Relaxed structures: ZrRuCoGa

In ZrRuCoGa, every Co atom was replaced by Rh or Pd. Each began in the structure of ZrRuCoGa, and the atoms and the lattice relaxed within its symmetry.

ZrRuCoGa (F-43m), relaxed in WC (GPAW):
{"group": "F-43m", "cell": {"a": 6.122}, "sites": [["Co", "4c", 0.25, 0.25, 0.25], ["Ga", "4b", 0, 0, 0.5], ["Ru", "4d", 0.25, 0.25, 0.75], ["Zr", "4a", 0, 0, 0]]}

ZrRuRhGa (F-43m), relaxed in WC (GPAW):
{"group": "F-43m", "cell": {"a": 6.247}, "sites": [["Ga", "4b", 0, 0, 0.5], ["Rh", "4c", 0.25, 0.25, 0.25], ["Ru", "4d", 0.25, 0.25, 0.75], ["Zr", "4a", 0, 0, 0]]}

ZrRuRhGa (F-43m), relaxed in r2SCAN-L (VASP):
{"group": "F-43m", "cell": {"a": 6.292}, "sites": [["Ga", "4b", 0, 0, 0.5], ["Rh", "4c", 0.25, 0.25, 0.25], ["Ru", "4d", 0.25, 0.25, 0.75], ["Zr", "4a", 0, 0, 0]]}

ZrRuRhGa (F-43m), relaxed in HISS (our DFT code):
{"group": "F-43m", "cell": {"a": 6.227}, "sites": [["Ga", "4b", 0, 0, 0.5], ["Rh", "4c", 0.25, 0.25, 0.25], ["Ru", "4d", 0.25, 0.25, 0.75], ["Zr", "4a", 0, 0, 0]]}

ZrRuPdGa (F-43m), unstable to distortion according to a learned potential, relaxed in WC (GPAW):
{"group": "F-43m", "cell": {"a": 6.308}, "sites": [["Ga", "4b", 0, 0, 0.5], ["Pd", "4c", 0.25, 0.25, 0.25], ["Ru", "4d", 0.25, 0.25, 0.75], ["Zr", "4a", 0, 0, 0]]}

ZrRuPdGa (F-43m), unstable to distortion according to a learned potential, relaxed in r2SCAN (our DFT code):
{"group": "F-43m", "cell": {"a": 6.333}, "sites": [["Ga", "4b", 0, 0, 0.5], ["Pd", "4c", 0.25, 0.25, 0.25], ["Ru", "4d", 0.25, 0.25, 0.75], ["Zr", "4a", 0, 0, 0]]}

ZrRuPdGa (F-43m), unstable to distortion according to a learned potential, relaxed in r2SCAN-L (VASP):
{"group": "F-43m", "cell": {"a": 6.361}, "sites": [["Ga", "4b", 0, 0, 0.5], ["Pd", "4c", 0.25, 0.25, 0.25], ["Ru", "4d", 0.25, 0.25, 0.75], ["Zr", "4a", 0, 0, 0]]}

ZrRuPdGa (F-43m), unstable to distortion according to a learned potential, relaxed in HISS (our DFT code):
{"group": "F-43m", "cell": {"a": 6.306}, "sites": [["Ga", "4b", 0, 0, 0.5], ["Pd", "4c", 0.25, 0.25, 0.25], ["Ru", "4d", 0.25, 0.25, 0.75], ["Zr", "4a", 0, 0, 0]]}

ZrRuPdGa (F-43m), unstable to distortion according to a learned potential, relaxed in HSE06 (our DFT code):
{"group": "F-43m", "cell": {"a": 6.322}, "sites": [["Ga", "4b", 0, 0, 0.5], ["Pd", "4c", 0.25, 0.25, 0.25], ["Ru", "4d", 0.25, 0.25, 0.75], ["Zr", "4a", 0, 0, 0]]}

ZrRuPdGa (F-43m), held on the lattice of ZrRuCoGa, relaxed in PBEsol (our DFT code):
{"group": "F-43m", "cell": {"a": 6.108}, "sites": [["Ga", "4b", 0, 0, 0.5], ["Pd", "4c", 0.25, 0.25, 0.25], ["Ru", "4d", 0.25, 0.25, 0.75], ["Zr", "4a", 0, 0, 0]]}

ZrRuPdGa (F-43m), held on the lattice of ZrRuCoGa, relaxed in WC (GPAW):
{"group": "F-43m", "cell": {"a": 6.122}, "sites": [["Ga", "4b", 0, 0, 0.5], ["Pd", "4c", 0.25, 0.25, 0.25], ["Ru", "4d", 0.25, 0.25, 0.75], ["Zr", "4a", 0, 0, 0]]}

ZrRuPdGa (F-43m), held on the lattice of ZrRuCoGa, relaxed in r2SCAN (our DFT code):
{"group": "F-43m", "cell": {"a": 6.143}, "sites": [["Ga", "4b", 0, 0, 0.5], ["Pd", "4c", 0.25, 0.25, 0.25], ["Ru", "4d", 0.25, 0.25, 0.75], ["Zr", "4a", 0, 0, 0]]}

ZrRuPdGa (F-43m), held on the lattice of ZrRuCoGa, relaxed in r2SCAN-L (VASP):
{"group": "F-43m", "cell": {"a": 6.163}, "sites": [["Ga", "4b", 0, 0, 0.5], ["Pd", "4c", 0.25, 0.25, 0.25], ["Ru", "4d", 0.25, 0.25, 0.75], ["Zr", "4a", 0, 0, 0]]}

ZrRuPdGa (F-43m), held on the lattice of ZrRuCoGa, relaxed in HISS (our DFT code):
{"group": "F-43m", "cell": {"a": 6.108}, "sites": [["Ga", "4b", 0, 0, 0.5], ["Pd", "4c", 0.25, 0.25, 0.25], ["Ru", "4d", 0.25, 0.25, 0.75], ["Zr", "4a", 0, 0, 0]]}

ZrRuPdGa (F-43m), held on the lattice of ZrRuCoGa, relaxed in HSE06 (our DFT code):
{"group": "F-43m", "cell": {"a": 6.13}, "sites": [["Ga", "4b", 0, 0, 0.5], ["Pd", "4c", 0.25, 0.25, 0.25], ["Ru", "4d", 0.25, 0.25, 0.75], ["Zr", "4a", 0, 0, 0]]}
